Relaxed structures: Cr2MoSe4Te2

Hydrostatic pressure was applied to Cr2MoSe4Te2. The atoms and the lattice relaxed at each pressure.

Cr2MoSe4Te2 (P3m1), not the ground state, relaxed in r2SCAN+rVV10 (our DFT code) (doubtful):
{"group": "P3m1", "cell": {"a": 3.316, "c": 20.506}, "sites": [["Cr", "1a", 0, 0, 0.0019], ["Cr", "1b", "1/3", "2/3", 0.3087], ["Mo", "1a", 0, 0, 0.6402], ["Se", "1a", 0, 0, 0.2345], ["Se", "1a", 0, 0, 0.3829], ["Se", "1b", "1/3", "2/3", 0.0762], ["Se", "1b", "1/3", "2/3", 0.9277], ["Te", "1b", "1/3", "2/3", 0.5481], ["Te", "1b", "1/3", "2/3", 0.7322]]}

Cr2MoSe4Te2 (P3m1), not the ground state, relaxed in rVV10 (our DFT code) (doubtful):
{"group": "P3m1", "cell": {"a": 3.373, "c": 20.475}, "sites": [["Cr", "1a", 0, 0, 0.0007], ["Cr", "1b", "1/3", "2/3", 0.3084], ["Mo", "1a", 0, 0, 0.6416], ["Se", "1a", 0, 0, 0.2327], ["Se", "1a", 0, 0, 0.3841], ["Se", "1b", "1/3", "2/3", 0.0765], ["Se", "1b", "1/3", "2/3", 0.925], ["Te", "1b", "1/3", "2/3", 0.5479], ["Te", "1b", "1/3", "2/3", 0.7353]]}

Cr2MoSe4Te2 (P3m1), not the ground state, relaxed in BEEF-vdW (VASP) (doubtful):
{"group": "P3m1", "cell": {"a": 3.35, "c": 21.465}, "sites": [["Cr", "1a", 0, 0, 0.9991], ["Cr", "1b", "1/3", "2/3", 0.3115], ["Mo", "1a", 0, 0, 0.6401], ["Se", "1a", 0, 0, 0.2397], ["Se", "1a", 0, 0, 0.3834], ["Se", "1b", "1/3", "2/3", 0.071], ["Se", "1b", "1/3", "2/3", 0.9273], ["Te", "1b", "1/3", "2/3", 0.5513], ["Te", "1b", "1/3", "2/3", 0.7289]]}

Cr2MoSe4Te2 (P3m1), not the ground state, relaxed in LDA (CP2K) (doubtful):
{"group": "P3m1", "cell": {"a": 3.275, "c": 20.121}, "sites": [["Cr", "1a", 0, 0, 0.0037], ["Cr", "1b", "1/3", "2/3", 0.3083], ["Mo", "1a", 0, 0, 0.6388], ["Se", "1a", 0, 0, 0.233], ["Se", "1a", 0, 0, 0.3834], ["Se", "1b", "1/3", "2/3", 0.079], ["Se", "1b", "1/3", "2/3", 0.9286], ["Te", "1b", "1/3", "2/3", 0.5444], ["Te", "1b", "1/3", "2/3", 0.733]]}

Cr2MoSe4Te2 (P3m1), at 1.5 GPa, not the ground state, relaxed in r2SCAN+rVV10 (our DFT code) (doubtful):
{"group": "P3m1", "cell": {"a": 3.297, "c": 20.0}, "sites": [["Cr", "1a", 0, 0, 0.0015], ["Cr", "1b", "1/3", "2/3", 0.3085], ["Mo", "1a", 0, 0, 0.6408], ["Se", "1a", 0, 0, 0.2324], ["Se", "1a", 0, 0, 0.3845], ["Se", "1b", "1/3", "2/3", 0.0777], ["Se", "1b", "1/3", "2/3", 0.9255], ["Te", "1b", "1/3", "2/3", 0.5461], ["Te", "1b", "1/3", "2/3", 0.7353]]}

Cr2MoSe4Te2 (P3m1), at 1.5 GPa, not the ground state, relaxed in rVV10 (our DFT code) (doubtful):
{"group": "P3m1", "cell": {"a": 3.351, "c": 20.05}, "sites": [["Cr", "1a", 0, 0, 0.0006], ["Cr", "1b", "1/3", "2/3", 0.3083], ["Mo", "1a", 0, 0, 0.6418], ["Se", "1a", 0, 0, 0.2309], ["Se", "1a", 0, 0, 0.3856], ["Se", "1b", "1/3", "2/3", 0.078], ["Se", "1b", "1/3", "2/3", 0.9233], ["Te", "1b", "1/3", "2/3", 0.5459], ["Te", "1b", "1/3", "2/3", 0.7377]]}

Cr2MoSe4Te2 (P3m1), at 1.5 GPa, not the ground state, relaxed in BEEF-vdW (VASP) (doubtful):
{"group": "P3m1", "cell": {"a": 3.327, "c": 20.451}, "sites": [["Cr", "1a", 0, 0, 0.0008], ["Cr", "1b", "1/3", "2/3", 0.309], ["Mo", "1a", 0, 0, 0.641], ["Se", "1a", 0, 0, 0.2335], ["Se", "1a", 0, 0, 0.3843], ["Se", "1b", "1/3", "2/3", 0.0763], ["Se", "1b", "1/3", "2/3", 0.9254], ["Te", "1b", "1/3", "2/3", 0.5476], ["Te", "1b", "1/3", "2/3", 0.7343]]}

Cr2MoSe4Te2 (P3m1), at 1.5 GPa, not the ground state, relaxed in LDA (CP2K) (doubtful):
{"group": "P3m1", "cell": {"a": 3.258, "c": 19.647}, "sites": [["Cr", "1a", 0, 0, 0.0031], ["Cr", "1b", "1/3", "2/3", 0.3079], ["Mo", "1a", 0, 0, 0.6398], ["Se", "1a", 0, 0, 0.2308], ["Se", "1a", 0, 0, 0.3848], ["Se", "1b", "1/3", "2/3", 0.0802], ["Se", "1b", "1/3", "2/3", 0.9261], ["Te", "1b", "1/3", "2/3", 0.5429], ["Te", "1b", "1/3", "2/3", 0.7365]]}

Cr2MoSe4Te2 (P3m1), at 3 GPa, not the ground state, relaxed in r2SCAN+rVV10 (our DFT code) (doubtful):
{"group": "P3m1", "cell": {"a": 3.279, "c": 19.678}, "sites": [["Cr", "1a", 0, 0, 0.0015], ["Cr", "1b", "1/3", "2/3", 0.3083], ["Mo", "1a", 0, 0, 0.6409], ["Se", "1a", 0, 0, 0.231], ["Se", "1a", 0, 0, 0.3856], ["Se", "1b", "1/3", "2/3", 0.0789], ["Se", "1b", "1/3", "2/3", 0.9242], ["Te", "1b", "1/3", "2/3", 0.5446], ["Te", "1b", "1/3", "2/3", 0.7372]]}

Cr2MoSe4Te2 (P3m1), at 3 GPa, not the ground state, relaxed in rVV10 (our DFT code) (doubtful):
{"group": "P3m1", "cell": {"a": 3.331, "c": 19.76}, "sites": [["Cr", "1a", 0, 0, 0.0008], ["Cr", "1b", "1/3", "2/3", 0.3082], ["Mo", "1a", 0, 0, 0.6418], ["Se", "1a", 0, 0, 0.2297], ["Se", "1a", 0, 0, 0.3865], ["Se", "1b", "1/3", "2/3", 0.0793], ["Se", "1b", "1/3", "2/3", 0.9223], ["Te", "1b", "1/3", "2/3", 0.5444], ["Te", "1b", "1/3", "2/3", 0.7393]]}

Cr2MoSe4Te2 (P3m1), at 3 GPa, not the ground state, relaxed in BEEF-vdW (VASP) (doubtful):
{"group": "P3m1", "cell": {"a": 3.307, "c": 20.018}, "sites": [["Cr", "1a", 0, 0, 0.0008], ["Cr", "1b", "1/3", "2/3", 0.3085], ["Mo", "1a", 0, 0, 0.6415], ["Se", "1a", 0, 0, 0.2314], ["Se", "1a", 0, 0, 0.3855], ["Se", "1b", "1/3", "2/3", 0.0779], ["Se", "1b", "1/3", "2/3", 0.9237], ["Te", "1b", "1/3", "2/3", 0.5459], ["Te", "1b", "1/3", "2/3", 0.737]]}

Cr2MoSe4Te2 (P3m1), at 3 GPa, not the ground state, relaxed in LDA (CP2K) (doubtful):
{"group": "P3m1", "cell": {"a": 3.242, "c": 19.349}, "sites": [["Cr", "1a", 0, 0, 0.003], ["Cr", "1b", "1/3", "2/3", 0.3077], ["Mo", "1a", 0, 0, 0.6401], ["Se", "1a", 0, 0, 0.2295], ["Se", "1a", 0, 0, 0.3858], ["Se", "1b", "1/3", "2/3", 0.0813], ["Se", "1b", "1/3", "2/3", 0.9248], ["Te", "1b", "1/3", "2/3", 0.5416], ["Te", "1b", "1/3", "2/3", 0.7384]]}

Cr2MoSe4Te2 (P3m1), at 4.5 GPa, not the ground state, relaxed in r2SCAN+rVV10 (our DFT code) (doubtful):
{"group": "P3m1", "cell": {"a": 3.263, "c": 19.439}, "sites": [["Cr", "1a", 0, 0, 0.0015], ["Cr", "1b", "1/3", "2/3", 0.3082], ["Mo", "1a", 0, 0, 0.641], ["Se", "1a", 0, 0, 0.23], ["Se", "1a", 0, 0, 0.3864], ["Se", "1b", "1/3", "2/3", 0.0799], ["Se", "1b", "1/3", "2/3", 0.9233], ["Te", "1b", "1/3", "2/3", 0.5433], ["Te", "1b", "1/3", "2/3", 0.7385]]}

Cr2MoSe4Te2 (P3m1), at 4.5 GPa, not the ground state, relaxed in rVV10 (our DFT code) (doubtful):
{"group": "P3m1", "cell": {"a": 3.312, "c": 19.541}, "sites": [["Cr", "1a", 0, 0, 0.0008], ["Cr", "1b", "1/3", "2/3", 0.3081], ["Mo", "1a", 0, 0, 0.6418], ["Se", "1a", 0, 0, 0.2288], ["Se", "1a", 0, 0, 0.3873], ["Se", "1b", "1/3", "2/3", 0.0802], ["Se", "1b", "1/3", "2/3", 0.9216], ["Te", "1b", "1/3", "2/3", 0.5432], ["Te", "1b", "1/3", "2/3", 0.7405]]}

Cr2MoSe4Te2 (P3m1), at 4.5 GPa, not the ground state, relaxed in BEEF-vdW (VASP) (doubtful):
{"group": "P3m1", "cell": {"a": 3.288, "c": 19.732}, "sites": [["Cr", "1a", 0, 0, 0.0009], ["Cr", "1b", "1/3", "2/3", 0.3083], ["Mo", "1a", 0, 0, 0.6416], ["Se", "1a", 0, 0, 0.2301], ["Se", "1a", 0, 0, 0.3864], ["Se", "1b", "1/3", "2/3", 0.0791], ["Se", "1b", "1/3", "2/3", 0.9228], ["Te", "1b", "1/3", "2/3", 0.5444], ["Te", "1b", "1/3", "2/3", 0.7386]]}

Cr2MoSe4Te2 (P3m1), at 4.5 GPa, not the ground state, relaxed in LDA (CP2K) (doubtful):
{"group": "P3m1", "cell": {"a": 3.227, "c": 19.122}, "sites": [["Cr", "1a", 0, 0, 0.0031], ["Cr", "1b", "1/3", "2/3", 0.3075], ["Mo", "1a", 0, 0, 0.6402], ["Se", "1a", 0, 0, 0.2284], ["Se", "1a", 0, 0, 0.3865], ["Se", "1b", "1/3", "2/3", 0.0823], ["Se", "1b", "1/3", "2/3", 0.924], ["Te", "1b", "1/3", "2/3", 0.5404], ["Te", "1b", "1/3", "2/3", 0.7398]]}
